Cubic CdLaAuGa from first principles

CdLaAuGa was modelled from CaLaCuGa (F-43m) by replacing Cu by Au, then replacing Ca by Cd.

Our DFT code relaxed the cell in r2SCAN, with our DFT code's soft PAW datasets, plane waves to 500 eV, Gaussian smearing of 0.1 eV. A copy was also relaxed with the hybrid HSE06 (our DFT code), PBEsol (our DFT code) and the machine-learned potential PET-OMat-S.

Computing times, on virtual CPUs of a shared AMD EPYC server
Method | k-points | One run
r2SCAN (our DFT code) | 8×8×8 | 30 s on 1 CPU
r2SCAN (GPAW) | 8×8×8 | not given
PBEsol (our DFT code) | 8×8×8 | 17 s on 1 CPU
MS-PBEl (VASP) | 8×8×8 | not given
SCAN (GPAW) | 8×8×8 | not given
HSE06 (our DFT code) | 7×7×7 | 34 s on 4 CPUs
PET-OMat-S | n/a | under 1 s on 1 CPU
One run is the wall time to compute the 4-atom cell from scratch, at fixed geometry with those k-points, plus any analysis of its bands, orbitals and charges, which differs between methods.

HSE06 tends to make a metal's bands too wide and its moments too large, so a GGA is often nearer to measurement. The density of states is a broadened average over interpolated bands, and can be 20% or more from the value at the Fermi level itself.

data_CdLaAuGa
_symmetry_space_group_name_H-M 'F-43m'
_symmetry_Int_Tables_number 216
_cell_length_a 7.142
_cell_length_b 7.142
_cell_length_c 7.142
_cell_angle_alpha 90
_cell_angle_beta 90
_cell_angle_gamma 90
loop_
_atom_site_label
_atom_site_fract_x
_atom_site_fract_y
_atom_site_fract_z
Cd1 0 0 0
Au1 0.25 0.25 0.25
Ga1 0.25 0.25 0.75
La1 0 0 0.5

Property | Method and value
Formation energy (eV/atom) | r2SCAN gives −0.574, HSE06 gives −0.589, PBEsol gives −0.548, PET-OMat-S gives −0.553
Volume per atom (Å³) | r2SCAN gives 22.77, HSE06 gives 22.86, PBEsol gives 21.87, PET-OMat-S gives 23.19
Bulk modulus (GPa) | HSE06 gives 70, PBEsol gives 78, PET-OMat-S gives 61
Density of states at E_F (states/eV per atom) | r2SCAN gives 0.38, HSE06 gives 0.36, PBEsol gives 0.39
Shear modulus (GPa) | HSE06 gives 21, PBEsol gives 21, PET-OMat-S gives 14
Debye temperature from elasticity (K) | HSE06 gives 176, PBEsol gives 176, PET-OMat-S gives 143

It has no band gap in r2SCAN. It has none in HSE06 either.

At 0 K, r2SCAN finds no imaginary vibration at the zone centre.